Relaxed structures: La5Ru2Zn

One point defect at a time was put into La5Ru2Zn: Zn vacancy; Ru vacancy; N interstitial. The perfect cell has 32 atoms. Its lattice was held, and the atoms relaxed.

La5Ru2Zn (Fmmm), relaxed in r2SCAN:
{"group": "Fmmm", "cell": {"a": 11.257, "b": 11.257, "c": 14.032}, "sites": [["La", "8e", 0.25, 0.25, 0], ["La", "16m", 0, 0.1657, 0.3681], ["La", "16n", 0.1658, 0, 0.1318], ["Ru", "8g", 0.1395, 0, 0.5], ["Ru", "8h", 0, 0.1394, 0], ["Zn", "8f", 0.25, 0.25, 0.25]]}

La5Ru2Zn (Fmmm), relaxed in r2SCAN+D3(BJ):
{"group": "Fmmm", "cell": {"a": 11.181, "b": 11.181, "c": 13.806}, "sites": [["La", "8e", 0.25, 0.25, 0], ["La", "16m", 0, 0.1653, 0.3663], ["La", "16n", 0.1651, 0, 0.1338], ["Ru", "8g", 0.139, 0, 0.5], ["Ru", "8h", 0, 0.1391, 0], ["Zn", "8f", 0.25, 0.25, 0.25]]}

A neutral Zn vacancy in La5Ru2Zn (Fmmm), 32-atom cell, relaxed in r2SCAN:
{"group": "C222", "cell": {"a": 11.257, "b": 14.032, "c": 11.257}, "sites": [["La", "4g", 0, 0.2483, 0], ["La", "4h", 0, 0.2457, 0.5], ["La", "8l", 0.0734, 0.3806, 0.2504], ["La", "8l", 0.1021, 0.1181, 0.2537], ["La", "8l", 0.2461, 0.3811, 0.9111], ["La", "8l", 0.248, 0.3823, 0.5855], ["Ru", "4k", 0.25, 0.25, 0.1067], ["Ru", "4k", 0.25, 0.25, 0.3909], ["Ru", "8l", 0.108, 0.2472, 0.7531], ["Zn", "2b", 0, 0.5, 0], ["Zn", "2c", 0, 0.5, 0.5], ["Zn", "2d", 0, 0, 0.5]]}

A neutral Zn vacancy in La5Ru2Zn (Fmmm), 32-atom cell, relaxed in PBEsol (doubtful: it relaxed to a cell whose proportions differ from the given one's by over 8%):
{"group": "C222", "cell": {"a": 11.07, "b": 13.718, "c": 11.07}, "sites": [["La", "4g", 0, 0.2519, 0], ["La", "4h", 0, 0.2495, 0.5], ["La", "8l", 0.0826, 0.3839, 0.2506], ["La", "8l", 0.093, 0.1169, 0.2521], ["La", "8l", 0.2478, 0.3833, 0.9107], ["La", "8l", 0.2496, 0.384, 0.5861], ["Ru", "4k", 0.25, 0.25, 0.1089], ["Ru", "4k", 0.25, 0.25, 0.3883], ["Ru", "8l", 0.1105, 0.2477, 0.7524], ["Zn", "2b", 0, 0.5, 0], ["Zn", "2c", 0, 0.5, 0.5], ["Zn", "2d", 0, 0, 0.5]]}

A neutral Ru vacancy in La5Ru2Zn (Fmmm), 32-atom cell, relaxed in r2SCAN:
{"group": "Cmm2", "cell": {"a": 11.257, "b": 14.032, "c": 11.257}, "sites": [["La", "4d", 0.2414, 0, 0.4917], ["La", "4d", 0.2442, 0, 0.0062], ["La", "4e", 0, 0.1335, 0.5896], ["La", "4e", 0, 0.1363, 0.9179], ["La", "4e", 0, 0.3655, 0.0985], ["La", "4e", 0, 0.3688, 0.4228], ["La", "8f", 0.1628, 0.1351, 0.2524], ["La", "8f", 0.1705, 0.3682, 0.7426], ["Ru", "2a", 0, 0, 0.1127], ["Ru", "2a", 0, 0, 0.3936], ["Ru", "2b", 0, 0.5, 0.5954], ["Ru", "4d", 0.1365, 0.5, 0.2312], ["Ru", "4d", 0.1522, 0, 0.7556], ["Zn", "4c", 0.25, 0.25, 0.5028], ["Zn", "4c", 0.25, 0.25, 0.9989]]}

A neutral Ru vacancy in La5Ru2Zn (Fmmm), 32-atom cell, relaxed in PBEsol (doubtful: it relaxed to a cell whose proportions differ from the given one's by over 8%):
{"group": "Cmm2", "cell": {"a": 11.07, "b": 13.718, "c": 11.07}, "sites": [["La", "4d", 0.2442, 0, 0.003], ["La", "4d", 0.2472, 0, 0.496], ["La", "4e", 0, 0.1346, 0.5875], ["La", "4e", 0, 0.137, 0.9148], ["La", "4e", 0, 0.3636, 0.0959], ["La", "4e", 0, 0.3658, 0.418], ["La", "8f", 0.1636, 0.1356, 0.2522], ["La", "8f", 0.1679, 0.3657, 0.7444], ["Ru", "2a", 0, 0, 0.1132], ["Ru", "2a", 0, 0, 0.3899], ["Ru", "2b", 0, 0.5, 0.6077], ["Ru", "4d", 0.1351, 0.5, 0.2378], ["Ru", "4d", 0.1446, 0, 0.7534], ["Zn", "4c", 0.25, 0.25, 0.5023], ["Zn", "4c", 0.25, 0.25, 0.9987]]}

A neutral N interstitial in La5Ru2Zn (Fmmm), 32-atom cell, relaxed in r2SCAN:
33
Lattice="-3.9801 3.9801 -7.0161 3.9801 -3.9801 -7.0161 -7.9602 -7.9602 0" pbc="T T T"
La -4.007 -4.04 -13.993
La -5.227 -6.75 -12.262
La -2.653 -1.324 -12.198
Zn 0.032 -0.162 -10.603
Zn -3.937 -3.973 -10.477
N -8.824 -4.844 -9.627
La -6.624 -5.329 -9.093
La -2.528 1.452 -9.139
La -5.467 -9.447 -8.906
La -1.33 -2.655 -8.864
La -5.155 -1.175 -8.693
La -2.842 -6.822 -8.627
Ru -9.081 -5.101 -7.255
Ru 1.108 -2.872 -7.23
La -7.975 -7.871 -7.001
La -11.851 -3.995 -7.001
La -4.04 -4.007 -6.976
Ru -2.883 -1.127 -6.984
Ru -5.107 1.097 -6.984
Ru -2.871 -9.041 -6.878
Ru -5.061 -6.851 -6.878
Ru -1.102 -5.082 -6.868
Ru -6.848 -2.868 -6.918
La -2.826 1.154 -5.301
La -6.75 -5.227 -5.246
La -1.324 -2.653 -5.182
La -5.128 -9.108 -5.109
La -2.493 -6.473 -4.994
La -5.401 -1.421 -4.967
Zn -0.162 0.032 -3.587
Zn -3.973 -3.937 -3.461
La -5.329 -6.624 -2.077
La -2.655 -1.33 -1.848

A neutral N interstitial in La5Ru2Zn (Fmmm), 32-atom cell, relaxed in PBEsol (doubtful: it relaxed to a cell whose proportions differ from the given one's by over 8%):
33
Lattice="-3.914 3.914 -6.8591 3.914 -3.914 -6.8591 -7.8279 -7.8279 0" pbc="T T T"
La -5.129 -6.605 -11.951
La -2.624 -1.285 -11.918
Zn -3.873 -3.9 -10.3
Zn 0.053 -0.124 -10.312
N -8.762 -4.848 -9.276
La -2.587 1.327 -8.854
La -6.508 -5.235 -8.844
La -1.289 -2.607 -8.691
La -5.164 -1.25 -8.663
La -5.249 -9.163 -8.627
La -2.645 -6.559 -8.628
Ru -8.939 -5.025 -7.012
Ru -1.092 -5.006 -6.872
La -3.948 -3.937 -6.859
Ru -6.743 -2.829 -6.889
Ru 1.076 -2.838 -6.937
La -7.851 -0.034 -6.859
La -7.841 -7.766 -6.813
La -11.68 -3.927 -6.813
Ru -2.849 -1.115 -6.827
Ru -5.029 1.065 -6.827
Ru -2.842 -8.898 -6.726
Ru -4.984 -6.756 -6.726
La -6.605 -5.129 -5.091
La -1.285 -2.624 -5.059
La -2.709 1.205 -5.058
La -2.579 -6.493 -4.982
La -5.223 -1.309 -4.983
La -5.133 -9.047 -4.864
Zn -0.124 0.053 -3.453
Zn -3.9 -3.873 -3.441
La -5.235 -6.508 -1.985
La -2.607 -1.289 -1.832

A neutral N interstitial in La5Ru2Zn (Fmmm), 32-atom cell, relaxed in r2SCAN+D3(BJ):
33
Lattice="-3.9532 3.9532 -6.9028 3.9532 -3.9532 -6.9028 -7.9064 -7.9064 0" pbc="T T T"
La -3.979 -4.005 -13.768
La -5.19 -6.703 -12.027
La -2.64 -1.303 -11.993
Zn 0.032 -0.146 -10.414
Zn -3.912 -3.939 -10.323
N -8.788 -4.835 -9.429
La -2.546 1.408 -8.981
La -6.57 -5.29 -8.935
La -5.388 -9.341 -8.767
La -1.32 -2.643 -8.748
La -2.769 -6.723 -8.562
La -5.151 -1.198 -8.62
Ru -9.024 -5.071 -7.095
Ru 1.1 -2.853 -7.098
La -7.923 -7.826 -6.884
La -11.779 -3.97 -6.884
La -4.005 -3.979 -6.865
Ru -2.862 -1.122 -6.868
Ru -5.076 1.091 -6.868
Ru -2.851 -8.987 -6.757
Ru -5.034 -6.805 -6.757
Ru -1.104 -5.057 -6.835
Ru -6.798 -2.845 -6.846
La -2.787 1.166 -5.156
La -6.703 -5.19 -5.124
La -1.303 -2.64 -5.09
La -5.123 -9.076 -5.001
La -2.523 -6.477 -4.922
La -5.334 -1.381 -4.91
Zn -0.146 0.032 -3.511
Zn -3.939 -3.912 -3.42
La -5.29 -6.57 -2.032
La -2.643 -1.32 -1.845
